Computed properties of LiCdGa2 (P2/m)

The starting structure is that of LiSn (P2/m), with Sn replaced by Ga and half of the Li replaced by Cd in one ordered arrangement.

The geometry is from r2SCAN (VASP, 520 eV cutoff) under symmetry constraints. Values from the machine-learned potential MACE-MPA-0 follow a separate relaxation.

Computing times, on virtual CPUs of a shared server
Method | k-points | One run
r2SCAN (VASP) | 6×5×4 | not given
r2SCAN (GPAW) | 6×5×4 | 1.9 min on 6 CPUs
SCAN (GPAW) | 6×5×4 | 2.6 min on 8 CPUs
MACE-MPA-0 | n/a | under 1 s on 1 CPU
One run is the wall time to compute the 12-atom cell from scratch, at fixed geometry with those k-points, plus any analysis of its bands, orbitals and charges, which differs between methods.

The density of states is a broadened average over interpolated bands, and can be 20% or more from the value at the Fermi level itself.

The crystal is monoclinic (P2/m). Its primitive cell in extended XYZ format, in Å:
12
Lattice="4.9305 0 0.1328 0 5.8513 0 -1.8066 0 7.3261" pbc="T T T"
Li 2.288 0 4.978
Li 2.465 0 0.066
Li 0.836 0 2.481
Ga 3.328 4.511 2.558
Ga -0.204 4.511 4.901
Ga 0 4.53 0
Ga 3.328 1.34 2.558
Ga -0.204 1.34 4.901
Ga 0 1.321 0
Cd 2.332 2.926 4.976
Cd 2.465 2.926 0.066
Cd 0.791 2.926 2.483

Method | Formation energy (eV/atom) | Volume per atom (Å³) | Bulk modulus (GPa) | Density of states within 0.4 eV of E_F (states/eV per atom)
r2SCAN | −0.108 | 17.73 | n/a | 0.31
MACE-MPA-0 | −0.135 | 18.50 | 37 | n/a

It has no band gap in r2SCAN, and the states at the Fermi level are mainly Ga p and Ga s.

At 0 K, MACE-MPA-0 finds no imaginary vibration in a supercell of 48 atoms.